Trigonal K2Pb2Cr2O7 from first principles

The starting structure is that of K2Pb2Ge2O7 (P-3), with Ge replaced by Cr.

Method
VASP relaxed the atoms and the lattice in PBE+U, with PBE PAW potentials (O, K_sv, Cr_pv, Pb_d), a 520 eV cutoff, Gaussian smearing of 0.05 eV, U = 3.7 eV on Cr d and 4×3×2 k-points along the computed cell's own vectors. r2SCAN was run once at that geometry, with no U, from the same starting spins. Its potential for Cr has the 3p shell in the core. The spins are collinear and spin–orbit coupling is left out, so no moment has an orbital part. An atom's moment is the part within a sphere round it, so the atoms' moments needn't add up to the cell's. In a test, such moments on V to Ni lay typically 0.2 to 0.4 μB from measured ordered moments. In a test, a search of spin orders like the one below ended with antiparallel spins for three in four known antiferromagnets, and with parallel ones for seven in eight ferromagnets.

Computing times, on virtual CPUs of a shared server
Method | k-points | Work | Runs | Total CPU time
PBE+U (VASP) | 4×3×2 | 1 cell of 26 atoms, relaxed | 8 | 5.1 h
r2SCAN (VASP) | 4×3×2 | 1 cell of 26 atoms, fixed geometry | 1 | 78 min
A total includes any relaxation, mostly from another method's geometry, and further runs for band edges, spin states, other properties or references, whose cells and meshes can differ.

The PBE+U formation energy is against the pure elements, each relaxed by the same method but with no U on Cr. It includes the fitted corrections of Wang et al. (2021) that the Materials Project uses: −0.687 eV for each O and −1.999 eV for each Cr. In a test on known compounds, such values lay typically 0.05 eV per atom from measured enthalpies, and over 0.18 in one case of ten. It doesn't show whether the crystal is stable against other compounds.

Structure
The crystal is trigonal (P-3). Its 26-atom cell in JSON:
{"lattice_angstrom": [[-5.9014, 0.0, 0.0], [0.0, 0.0, -8.1369], [0.0, -10.2215, 0.0]], "species": ["O", "O", "O", "O", "O", "O", "O", "O", "O", "O", "O", "O", "O", "O", "K", "K", "K", "K", "Cr", "Cr", "Cr", "Cr", "Pb", "Pb", "Pb", "Pb"], "fractional": [[0.2751, 0.79, 0.9481], [0.2249, 0.21, 0.5519], [0.7847, 0.79, 0.8884], [0.0, 0.5, 0.0], [0.0597, 0.21, 0.8365], [0.4403, 0.79, 0.6635], [0.7153, 0.21, 0.6116], [0.7751, 0.79, 0.4481], [0.7249, 0.21, 0.0519], [0.2847, 0.79, 0.3884], [0.5, 0.5, 0.5], [0.5597, 0.21, 0.3365], [0.9403, 0.79, 0.1635], [0.2153, 0.21, 0.1116], [0.5, 0.0749, 0.8333], [0.0, 0.9251, 0.6667], [0.0, 0.0749, 0.3333], [0.5, 0.9251, 0.1667], [0.0, 0.7253, 0.0], [0.0, 0.2747, 0.0], [0.5, 0.7253, 0.5], [0.5, 0.2747, 0.5], [0.0, 0.3794, 0.6667], [0.5, 0.6206, 0.8333], [0.5, 0.3794, 0.1667], [0.0, 0.6206, 0.3333]]}

Spin moments in μB, in the same order of atoms:
PBE+U: −0.03 −0.03 −0.03 0.00 0.03 0.03 −0.03 0.03 0.03 0.03 0.00 −0.03 −0.03 0.03 0.00 0.00 0.00 0.00 1.94 −1.94 −1.94 1.94 0.01 0.01 −0.01 −0.01
r2SCAN: −0.01 −0.01 −0.01 0.00 0.01 0.01 −0.01 0.01 0.01 0.01 0.00 −0.01 −0.01 0.01 0.00 0.00 0.00 0.00 1.79 −1.79 −1.79 1.79 0.01 0.01 −0.01 −0.01

Results
Net spin moment of the 26-atom cell: PBE+U gives 0.00 μB, r2SCAN gives 0.00 μB
Formation energy: PBE+U gives −1.863 eV/atom
Volume: PBE+U gives 18.88 Å³ per atom

In PBE+U the state given has antiparallel spins that cancel, and a gap at the computed k-points. Its spins started with sizes of 4 μB on Cr. The cell was doubled to hold this order. The crystal was first relaxed from a start with parallel spins, and two other patterns of signs were then tried at that geometry. The lower lay 27 meV per atom of Cr below the first state, so it was relaxed in its turn and is the one given. The first had parallel spins, with a net moment of 8.00 μB for this cell. An order that wasn't tried may lie lower. The relaxation kept the symmetry of the atoms and their starting spins. Any distortions of under 0.02 Å were then averaged out.